Trigonal BaSr2As2 from first principles

BaSr2As2 was built from Sr3As2 (P-3m1) by replacing 33.3% of the Sr by Ba in an ordered pattern.

Quantum ESPRESSO relaxed the cell in PBEsol, with GBRV 1.5 ultrasoft PBEsol pseudopotentials, cutoffs of 40 Ry for the orbitals and 320 Ry for the density, and Gaussian smearing of 0.02 eV. A copy was also relaxed with the hybrid HSE06 (our DFT code) and the machine-learned potential MACE-MPA-0.

Computing times, on virtual CPUs of a shared AMD EPYC server
Method | k-points | One run
PBEsol (Quantum ESPRESSO) | 6×6×4 | not given
r2SCAN (our DFT code) | 6×6×4 | 15 s on 1 CPU
r2SCAN0 (our DFT code) | 4×4×3 | 69 s on 1 CPU
HSE06 (our DFT code) | 4×4×3 | 45 s on 1 CPU
RPA@r2SCAN (VASP) | n/a | not given
MACE-MPA-0 | n/a | under 1 s on 1 CPU
One run is the wall time to compute the 5-atom cell from scratch, at fixed geometry with those k-points, plus any analysis of its bands, orbitals and charges, which differs between methods. Semilocal runs correct the energies, forces and stresses of r2SCAN0 (our DFT code) and HSE06 (our DFT code) for a coarse k-mesh, and a single run's time leaves them out. The RPA's time for a cell covers about twenty starts of its program, on the primitive cell and several k-meshes, which count as one run.

The HSE06 k-mesh is coarse, which can put its gap about 0.05 eV off.

data_BaSr2As2
_symmetry_space_group_name_H-M 'P-3m1'
_symmetry_Int_Tables_number 164
_cell_length_a 5.093
_cell_length_b 5.093
_cell_length_c 7.805
_cell_angle_alpha 90
_cell_angle_beta 90
_cell_angle_gamma 120
loop_
_atom_site_label
_atom_site_fract_x
_atom_site_fract_y
_atom_site_fract_z
As1 0.6667 0.3333 0.2388
Ba1 0 0 0
Sr1 0.3333 0.6667 0.3486

Property | Method and value
Band gap (eV) | PBEsol gives 1.33, HSE06 gives 2.07
Formation energy (eV/atom) | PBEsol gives −1.113, HSE06 gives −1.270, MACE-MPA-0 gives −1.120
Volume per atom (Å³) | PBEsol gives 35.07, HSE06 gives 36.53, MACE-MPA-0 gives 36.24
Mean static permittivity | PBEsol gives 16.7
Bulk modulus (GPa) | PBEsol gives 31, MACE-MPA-0 gives 32
Harmonic-mean electron mass (m_e) | PBEsol gives 0.628, HSE06 gives 0.634

In PBEsol the gap is indirect; the valence edge is mainly As p; the conduction edge is mainly Ba d and Sr d. r2SCAN0 typically makes a semiconductor's gap 0.7 eV too wide. The hybrid r2SCAN0 in our DFT code disagrees on the band gap, giving 2.92 eV. The cohesive energies that follow leave out zero-point motion and spin-orbit coupling. Auxiliary-field quantum Monte Carlo (AFQMC, in our DFT code with VASP) gives a cohesive energy of 3.47 ± 0.11 eV/atom at the PBEsol geometry, while PBEsol gives 3.63, r2SCAN gives 3.63, Hartree-Fock gives 2.12 and the RPA on Hartree-Fock's orbitals gives 3.26.

At 0 K, PBEsol finds no imaginary vibration at the zone centre. The RPA's numerical error is about 5 meV per atom in a crystal with a clear gap and 15 in one without, or at times three times that, so it doesn't resolve smaller differences. In RPA@r2SCAN (VASP), at the PBEsol geometry and so with some strain energy, this crystal's formation energy from the elements is −1.296 eV/atom.